Relaxed structures: Pb3Sn3S5Se

Biaxial strain was applied to Pb3Sn3S5Se in the (001) plane. Positive strain is tensile. Indices refer to the conventional cell of the ordered crystal (Cm). The atoms and the rest of the lattice relaxed, so that the only stress is the imposed one.

Pb3Sn3S5Se (Cm), relaxed in LDA (CP2K):
{"group": "Cm", "cell": {"a": 13.596, "b": 4.094, "c": 11.612, "beta": 115.52}, "sites": [["Pb", "2a", 0.0032, 0, 0.0079], ["Pb", "2a", 0.1677, 0.5, 0.3374], ["Pb", "2a", 0.1707, 0.5, 0.8402], ["S", "2a", 0.1619, 0.5, 0.5795], ["S", "2a", 0.1723, 0.5, 0.0851], ["S", "2a", 0.336, 0, 0.4083], ["S", "2a", 0.3362, 0, 0.9078], ["S", "2a", 0.4975, 0.5, 0.2493], ["Se", "2a", 0.4943, 0.5, 0.7425], ["Sn", "2a", 0.3254, 0, 0.6691], ["Sn", "2a", 0.3349, 0, 0.1744], ["Sn", "2a", 0.4998, 0.5, 0.4984]]}

Pb3Sn3S5Se (Cm), -1.5% biaxial strain in the (001) plane, relaxed in PBEsol (our DFT code):
{"group": "Cm", "cell": {"a": 13.575, "b": 4.081, "c": 11.752, "beta": 114.06}, "sites": [["Pb", "2a", 0.3289, 0, 0.1607], ["Pb", "2a", 0.331, 0, 0.6626], ["Pb", "2a", 0.496, 0.5, 0.9922], ["S", "2a", 0.0035, 0, 0.7496], ["S", "2a", 0.1635, 0.5, 0.5904], ["S", "2a", 0.1645, 0.5, 0.0923], ["S", "2a", 0.3268, 0, 0.9131], ["S", "2a", 0.3393, 0, 0.4199], ["Se", "2a", 0.0082, 0, 0.2588], ["Sn", "2a", 0.1635, 0.5, 0.8256], ["Sn", "2a", 0.1751, 0.5, 0.3329], ["Sn", "2a", 0.4996, 0.5, 0.5019]]}

Pb3Sn3S5Se (Cm), -1.5% biaxial strain in the (001) plane, relaxed in LDA (CP2K):
{"group": "Cm", "cell": {"a": 13.395, "b": 4.032, "c": 11.604, "beta": 113.88}, "sites": [["Pb", "2a", 0.3277, 0, 0.1592], ["Pb", "2a", 0.3308, 0, 0.6625], ["Pb", "2a", 0.4953, 0.5, 0.9914], ["S", "2a", 0.0041, 0, 0.7515], ["S", "2a", 0.165, 0.5, 0.0909], ["S", "2a", 0.1655, 0.5, 0.5902], ["S", "2a", 0.3287, 0, 0.9156], ["S", "2a", 0.3398, 0, 0.4218], ["Se", "2a", 0.0072, 0, 0.2584], ["Sn", "2a", 0.1632, 0.5, 0.8258], ["Sn", "2a", 0.1736, 0.5, 0.3318], ["Sn", "2a", 0.499, 0.5, 0.5009]]}

Pb3Sn3S5Se (Cm), -3% biaxial strain in the (001) plane, relaxed in PBEsol (our DFT code) (doubtful: the cells may differ in a second way, such as a distortion that only some of them made, so their differences needn't come from the stated change):
{"group": "Cm", "cell": {"a": 13.371, "b": 4.019, "c": 11.802, "beta": 111.94}, "sites": [["Pb", "2a", 0.3292, 0, 0.1713], ["Pb", "2a", 0.3343, 0, 0.6721], ["Pb", "2a", 0.4968, 0.5, 0.997], ["S", "2a", 0.0011, 0, 0.7451], ["S", "2a", 0.1605, 0.5, 0.0625], ["S", "2a", 0.1615, 0.5, 0.5655], ["S", "2a", 0.3246, 0, 0.9163], ["S", "2a", 0.3383, 0, 0.4246], ["Se", "2a", 0.0054, 0, 0.2536], ["Sn", "2a", 0.0023, 0, 0.5067], ["Sn", "2a", 0.1677, 0.5, 0.8385], ["Sn", "2a", 0.1784, 0.5, 0.3468]]}

Pb3Sn3S5Se (Cm), -3% biaxial strain in the (001) plane, relaxed in LDA (CP2K) (doubtful: the cells may differ in a second way, such as a distortion that only some of them made, so their differences needn't come from the stated change):
{"group": "Cm", "cell": {"a": 13.195, "b": 3.97, "c": 11.653, "beta": 111.76}, "sites": [["Pb", "2a", 0.3311, 0, 0.1727], ["Pb", "2a", 0.336, 0, 0.6739], ["Pb", "2a", 0.4988, 0.5, 0.9987], ["S", "2a", 0.1594, 0.5, 0.0634], ["S", "2a", 0.1607, 0.5, 0.5671], ["S", "2a", 0.3245, 0, 0.9141], ["S", "2a", 0.336, 0, 0.4219], ["S", "2a", 0.4992, 0.5, 0.7428], ["Se", "2a", 0.003, 0, 0.2503], ["Sn", "2a", 0.0035, 0, 0.5081], ["Sn", "2a", 0.1692, 0.5, 0.8399], ["Sn", "2a", 0.1788, 0.5, 0.3472]]}

Pb3Sn3S5Se (Cm), -4.5% biaxial strain in the (001) plane, relaxed in PBEsol (our DFT code) (doubtful: the cells may differ in a second way, such as a distortion that only some of them made, so their differences needn't come from the stated change):
{"group": "Cm", "cell": {"a": 13.171, "b": 3.957, "c": 11.856, "beta": 109.82}, "sites": [["Pb", "2a", 0.3271, 0, 0.1736], ["Pb", "2a", 0.3341, 0, 0.6747], ["Pb", "2a", 0.4967, 0.5, 0.9975], ["S", "2a", 0.0005, 0, 0.7449], ["S", "2a", 0.1591, 0.5, 0.0542], ["S", "2a", 0.16, 0.5, 0.558], ["S", "2a", 0.325, 0, 0.9231], ["S", "2a", 0.3386, 0, 0.4316], ["Se", "2a", 0.0044, 0, 0.2535], ["Sn", "2a", 0.0028, 0, 0.5061], ["Sn", "2a", 0.1704, 0.5, 0.8372], ["Sn", "2a", 0.1814, 0.5, 0.3454]]}

Pb3Sn3S5Se (Cm), -4.5% biaxial strain in the (001) plane, relaxed in r2SCAN (our DFT code) (doubtful: the cells may differ in a second way, such as a distortion that only some of them made, so their differences needn't come from the stated change):
{"group": "Cm", "cell": {"a": 13.414, "b": 4.009, "c": 12.196, "beta": 108.25}, "sites": [["Pb", "2a", 0.003, 0, 0], ["Pb", "2a", 0.3321, 0, 0.1822], ["Pb", "2a", 0.3386, 0, 0.6782], ["S", "2a", 0.1507, 0.5, 0.5489], ["S", "2a", 0.1555, 0.5, 0.0454], ["S", "2a", 0.325, 0, 0.9291], ["S", "2a", 0.3293, 0, 0.4345], ["S", "2a", 0.491, 0.5, 0.7292], ["Se", "2a", 0.495, 0.5, 0.2394], ["Sn", "2a", 0.0057, 0, 0.509], ["Sn", "2a", 0.186, 0.5, 0.8495], ["Sn", "2a", 0.1881, 0.5, 0.3548]]}

Pb3Sn3S5Se (Cm), -4.5% biaxial strain in the (001) plane, relaxed in LDA (CP2K) (doubtful: the cells may differ in a second way, such as a distortion that only some of them made, so their differences needn't come from the stated change):
{"group": "Cm", "cell": {"a": 12.999, "b": 3.909, "c": 11.711, "beta": 109.42}, "sites": [["Pb", "2a", 0.3299, 0, 0.1757], ["Pb", "2a", 0.3362, 0, 0.6767], ["Pb", "2a", 0.4988, 0.5, 0.9989], ["S", "2a", 0.1573, 0.5, 0.0549], ["S", "2a", 0.1585, 0.5, 0.5593], ["S", "2a", 0.3247, 0, 0.9209], ["S", "2a", 0.3363, 0, 0.4292], ["S", "2a", 0.4981, 0.5, 0.7417], ["Se", "2a", 0.0017, 0, 0.2495], ["Sn", "2a", 0.0041, 0, 0.5075], ["Sn", "2a", 0.1723, 0.5, 0.8392], ["Sn", "2a", 0.1821, 0.5, 0.3465]]}

Pb3Sn3S5Se (Cm), -4.5% biaxial strain in the (001) plane, other dimensions held, relaxed in PBEsol (our DFT code) (doubtful: the cells may differ in a second way, such as a distortion that only some of them made, so their differences needn't come from the stated change):
{"group": "Cm", "cell": {"a": 13.16, "b": 3.957, "c": 11.668, "beta": 114.65}, "sites": [["Pb", "2a", 0.3284, 0, 0.17], ["Pb", "2a", 0.3324, 0, 0.6716], ["Pb", "2a", 0.4948, 0.5, 0.996], ["S", "2a", 0.0027, 0, 0.7461], ["S", "2a", 0.1615, 0.5, 0.0669], ["S", "2a", 0.1632, 0.5, 0.5693], ["S", "2a", 0.324, 0, 0.9162], ["S", "2a", 0.3404, 0, 0.425], ["Se", "2a", 0.0078, 0, 0.2556], ["Sn", "2a", 0.0022, 0, 0.5066], ["Sn", "2a", 0.1644, 0.5, 0.8341], ["Sn", "2a", 0.1782, 0.5, 0.3425]]}

Pb3Sn3S5Se (Cm), -4.5% biaxial strain in the (001) plane, other dimensions held, relaxed in LDA (CP2K) (doubtful: the cells may differ in a second way, such as a distortion that only some of them made, so their differences needn't come from the stated change):
{"group": "Cm", "cell": {"a": 12.986, "b": 3.909, "c": 11.514, "beta": 114.51}, "sites": [["Pb", "2a", 0.329, 0, 0.1685], ["Pb", "2a", 0.333, 0, 0.6708], ["Pb", "2a", 0.4956, 0.5, 0.9965], ["S", "2a", 0.0022, 0, 0.7462], ["S", "2a", 0.1616, 0.5, 0.0705], ["S", "2a", 0.1637, 0.5, 0.5727], ["S", "2a", 0.3251, 0, 0.9144], ["S", "2a", 0.3394, 0, 0.4222], ["Se", "2a", 0.0064, 0, 0.2544], ["Sn", "2a", 0.002, 0, 0.5064], ["Sn", "2a", 0.1648, 0.5, 0.8351], ["Sn", "2a", 0.1772, 0.5, 0.3422]]}
